Crystal record: Hg8STe7 (Pmmm)

Hg8STe7 was modelled from Pb8STe7 (Pmmm; itself made from Pb4SSe3 by substitution) by replacing Pb by Sn, then replacing Sn by Hg.

How was it computed?
Structure relaxed by PBEsol in the program VASP. Relaxed separately: the machine-learned potential PET-OMat-S.

Computing times, on virtual CPUs of a shared server
Method | k-points | One run
PBEsol (VASP) | 7×4×3 | 3 min on 6 CPUs
revTPSS (VASP) | 7×4×3 | 4 min on 12 CPUs
PET-OMat-S | n/a | under 1 s on 1 CPU
One run is the wall time to compute the 16-atom cell from scratch, at fixed geometry with those k-points, plus any analysis of its bands, orbitals and charges, which differs between methods.

A machine-learned potential finds that this structure, once disturbed, distorts and gains at least 87 meV per atom. The density of states is a broadened average over interpolated bands, and can be 20% or more from the value at the Fermi level itself. The formation energy's elemental references include the S8 molecule.

Where are the atoms?
The crystal is orthorhombic (Pmmm). Its primitive cell in POSCAR format:
Hg8STe7
1.0
0 0 4.1936
-8.4053 0 0
0 -11.9653 0
S Te Hg
1 7 8
Direct
0 0 0.5
0.5 0.2443 0.2579
0 0 0
0.5 0.2443 0.7421
0 0.5 0.5
0.5 0.7557 0.2579
0 0.5 0
0.5 0.7557 0.7421
0 0 0.2624
0.5 0.2474 0
0 0 0.7376
0.5 0.2296 0.5
0 0.5 0.2527
0.5 0.7526 0
0 0.5 0.7473
0.5 0.7704 0.5

What does the calculation predict?
Formation energy (eV/atom): PBEsol gives −0.051, PET-OMat-S gives 0.019
Volume per atom (Å³): PBEsol gives 26.36, PET-OMat-S gives 28.37
Density of states within 0.4 eV of E_F (states/eV per atom): PBEsol gives 0.48

It has no band gap in PBEsol.

What is known of its stability?
At 0 K, PET-OMat-S finds it unstable, with imaginary vibration at the zone centre (down to 77i cm⁻¹).